Relaxed structures: Ga2AlPAs2

One point defect at a time was put into Ga2AlPAs2: Ga-on-As antisite (next to 4 Ga); Cu interstitial. The perfect cell has 24 atoms. Its lattice was held, and the atoms relaxed.

A neutral Ga-on-As antisite (next to 4 Ga) in Ga2AlPAs2 (P3m1), 24-atom cell, relaxed in PBEsol (VASP):
{"group": "P3m1", "cell": {"a": 7.915, "c": 9.692}, "sites": [["Al", "1a", 0, 0, 0.3351], ["Al", "3d", 0.5015, 0.003, 0.3416], ["As", "1a", 0, 0, 0.0829], ["As", "3d", 0.3323, 0.1662, 0.7477], ["As", "3d", 0.5007, 0.0015, 0.0894], ["Ga", "1b", "1/3", "2/3", 0.0037], ["Ga", "1b", "1/3", "2/3", 0.7584], ["Ga", "1c", "2/3", "1/3", 0.6634], ["Ga", "3d", 0.168, 0.3359, 0.6542], ["Ga", "3d", 0.3346, 0.1673, 0.0004], ["P", "1c", "2/3", "1/3", 0.4212], ["P", "3d", 0.1657, 0.3315, 0.4118]]}

A neutral Cu interstitial in Ga2AlPAs2 (P3m1), 24-atom cell, spin-polarized, relaxed in PBEsol (VASP):
{"group": "P3m1", "cell": {"a": 7.915, "c": 9.692}, "sites": [["Al", "1b", "1/3", "2/3", 0.3297], ["Al", "3d", 0.3286, 0.1643, 0.3321], ["As", "1b", "1/3", "2/3", 0.0781], ["As", "1c", "2/3", "1/3", 0.7415], ["As", "3d", 0.1657, 0.3315, 0.7417], ["As", "3d", 0.3321, 0.1661, 0.0799], ["Cu", "1c", "2/3", "1/3", 0.4698], ["Ga", "1a", 0, 0, 0.6541], ["Ga", "1c", "2/3", "1/3", 0.9977], ["Ga", "3d", 0.0043, 0.5022, 0.6566], ["Ga", "3d", 0.1665, 0.333, 0.9937], ["P", "1a", 0, 0, 0.411], ["P", "3d", 0.0024, 0.5012, 0.4097]]}
